Relaxed structures: TiNiSi2

One point defect at a time was put into TiNiSi2: Si-on-Ti antisite; Si-on-Ni antisite. The perfect cell has 32 atoms. Its lattice was held, and the atoms relaxed.

TiNiSi2 (P4/mmm), relaxed in LDA (VASP):
{"group": "P4/mmm", "cell": {"a": 3.749, "c": 3.466}, "sites": [["Ni", "1d", 0.5, 0.5, 0.5], ["Si", "2f", 0, 0.5, 0], ["Ti", "1b", 0, 0, 0.5]]}

A neutral Si-on-Ti antisite in TiNiSi2 (P4/mmm), 32-atom cell, relaxed in LDA (VASP):
{"group": "Fmmm", "cell": {"a": 7.498, "b": 13.862, "c": 14.996}, "sites": [["Ni", "16j", 0.25, 0.25, 0.1261], ["Ni", "16n", 0.2243, 0, 0.117], ["Si", "4a", 0, 0, 0], ["Si", "16k", 0.25, 0.1241, 0.25], ["Si", "16m", 0, 0.1245, 0.126], ["Si", "16m", 0, 0.1265, 0.3767], ["Si", "16o", 0.2472, 0.1249, 0], ["Ti", "4b", 0, 0, 0.5], ["Ti", "8c", 0, 0.25, 0.25], ["Ti", "8h", 0, 0.2484, 0.5], ["Ti", "8i", 0, 0, 0.2581]]}

A neutral Si-on-Ni antisite in TiNiSi2 (P4/mmm), 32-atom cell, relaxed in LDA (VASP):
{"group": "Fmmm", "cell": {"a": 7.498, "b": 13.862, "c": 14.996}, "sites": [["Ni", "4a", 0, 0, 0], ["Ni", "8c", 0, 0.25, 0.25], ["Ni", "8h", 0, 0.247, 0.5], ["Ni", "8i", 0, 0, 0.2413], ["Si", "4b", 0, 0, 0.5], ["Si", "16k", 0.25, 0.1206, 0.25], ["Si", "16m", 0, 0.1207, 0.127], ["Si", "16m", 0, 0.1316, 0.3662], ["Si", "16o", 0.2268, 0.1315, 0], ["Ti", "16j", 0.25, 0.25, 0.1271], ["Ti", "16n", 0.2302, 0, 0.3829]]}
